Relaxed structures: LiO

In LiO, a fraction x of the Li atoms was replaced by Na. Every composition used one cell of 12 atoms with 6 of these sites, and the atoms and the lattice relaxed.

LiO (C2/m), relaxed in PBEsol+D3 (SIESTA):
{"group": "C2/m", "cell": {"a": 5.497, "b": 3.525, "c": 3.886, "beta": 113.45}, "sites": [["Li", "4i", 0.222, 0, 0.2516], ["O", "4i", 0.1188, 0, 0.6855]]}

NaLi5O6 (Cm), relaxed in PBEsol (our DFT code):
{"group": "Cm", "cell": {"a": 5.662, "b": 11.034, "c": 3.958, "beta": 113.61}, "sites": [["Li", "2a", 0.1971, 0, 0.222], ["Li", "4b", 0.2566, 0.3204, 0.2979], ["Li", "4b", 0.292, 0.1598, 0.7553], ["Na", "2a", 0.1984, 0.5, 0.7242], ["O", "2a", 0.1399, 0, 0.693], ["O", "2a", 0.4009, 0.5, 0.3426], ["O", "4b", 0.0929, 0.303, 0.6589], ["O", "4b", 0.3903, 0.1557, 0.297]]}

NaLi5O6 (Cm), relaxed in PBEsol+D3 (SIESTA):
{"group": "Cm", "cell": {"a": 5.599, "b": 11.098, "c": 3.918, "beta": 114.27}, "sites": [["Li", "2a", 0.1921, 0, 0.2173], ["Li", "4b", 0.2614, 0.3213, 0.294], ["Li", "4b", 0.2922, 0.1596, 0.7544], ["Na", "2a", 0.1869, 0.5, 0.7176], ["O", "2a", 0.1445, 0, 0.6968], ["O", "2a", 0.3965, 0.5, 0.3412], ["O", "4b", 0.0987, 0.303, 0.6664], ["O", "4b", 0.3877, 0.155, 0.2988]]}

Na2LiO3 (Cm), relaxed in PBEsol (our DFT code):
{"group": "Cm", "cell": {"a": 5.99, "b": 10.989, "c": 4.96, "beta": 112.25}, "sites": [["Li", "4b", 0.2428, 0.1632, 0.6585], ["Na", "2a", 0.216, 0.5, 0.6722], ["Na", "2a", 0.2209, 0, 0.188], ["Na", "4b", 0.2251, 0.3282, 0.2123], ["O", "2a", 0.1298, 0, 0.702], ["O", "2a", 0.4461, 0.5, 0.394], ["O", "4b", 0.0839, 0.3094, 0.7326], ["O", "4b", 0.4418, 0.1627, 0.4185]]}

Na5LiO6 (Cm), relaxed in PBEsol (our DFT code):
{"group": "Cm", "cell": {"a": 6.251, "b": 12.23, "c": 4.385, "beta": 114.59}, "sites": [["Li", "2a", 0.4559, 0, 0.7052], ["Na", "2a", 0.4433, 0.5, 0.31], ["Na", "4b", 0.3858, 0.1556, 0.2222], ["Na", "4b", 0.3965, 0.3239, 0.722], ["O", "2a", 0.0867, 0.5, 0.3608], ["O", "2a", 0.2666, 0.5, 0.72], ["O", "4b", 0.0722, 0.1808, 0.345], ["O", "4b", 0.2692, 0.1395, 0.6629]]}
